CrNi2Al (P42/mmc)

This crystal was derived from VNi2Al (Fm-3m) by replacing V by Cr, then rearranging the Al and Cr atoms into a pattern of space group P42/mmc.

Method
We optimised the atoms and lattice with plane-wave r2SCAN in VASP, keeping the symmetry. For comparison we relaxed it with PBEsol (VASP) and the machine-learned potential SevenNet-0.

Computing times, on virtual CPUs of a shared Intel Xeon server
Method | k-points | One run
r2SCAN (VASP) | 6×6×6 | not given
r2SCAN (GPAW) | 6×6×6 | 32 min on 8 CPUs
PBEsol (VASP) | 6×6×6 | not given
MGGAC (VASP) | 6×6×6 | not given
SevenNet-0 | n/a | under 1 s on 1 CPU
PBEsol+DMFT (w2dynamics) | 6×6×6 | not given
One run is the wall time to compute the 16-atom cell from scratch, at fixed geometry with those k-points, plus any analysis of its bands, orbitals and charges, which differs between methods. DMFT's k-points and times are for primitive cells, which can have fewer atoms, and one run covers its bands and all the iterations of its loop.

r2SCAN tends to overstate a metal's moments. The density of states is a broadened average over interpolated bands, and can be 20% or more from the value at the Fermi level itself. Bulk CrNi2Al (P42/mmc order) was computed with parallel spins. At its relaxed geometry under PBEsol, the lower of two antiparallel starts ends within 15 meV per magnetic atom, so the true order is left open. That test may not hold for r2SCAN, which finds much larger moments.

Properties
Property | r2SCAN | PBEsol | SevenNet-0
Formation energy (eV/atom) | −0.279 | −0.195 | −0.191
Spin moment per atom (μB) | 1.11 | 0.74 | n/a
Volume per atom (Å³) | 12.10 | 11.70 | 12.07
Density of states within 0.4 eV of E_F (states/eV per atom) | 0.68 | 0.94 | n/a

It has no band gap in r2SCAN, and the states at the Fermi level are mainly Ni d and Cr d. Dynamical mean-field theory (PBEsol+DMFT in w2dynamics; U = 4.5 eV and J = 0.7 eV on Cr d; U = 8.5 eV and J = 0.93 eV on Ni d) describes the paramagnet at 600 K. Such results depend on U and J. The paramagnet is a bad metal, in which d electrons of Cr scatter too strongly to form quasiparticles, so it has no mass enhancement. It has unscreened d moments of up to 3.8 μB.

Stability
At 0 K, SevenNet-0 finds it unstable against strain. In r2SCAN another ordering, of space group Fm-3m, lies 51 meV/atom lower.

Structure
The crystal is tetragonal (P42/mmc). Its primitive cell in extended XYZ format, in Å:
16
Lattice="0 0 5.8189 5.8189 0 0 0 5.7178 0" pbc="T T T"
Al 2.909 2.859 2.909
Al 0 0 2.909
Al 0 0 0
Al 0 2.859 2.909
Cr 2.909 0 0
Cr 0 2.859 0
Cr 2.909 2.859 0
Cr 2.909 0 2.909
Ni 1.419 1.429 1.49
Ni 4.4 4.288 1.49
Ni 1.419 4.288 4.329
Ni 4.4 1.429 4.329
Ni 4.4 4.288 4.329
Ni 1.419 1.429 4.329
Ni 4.4 1.429 1.49
Ni 1.419 4.288 1.49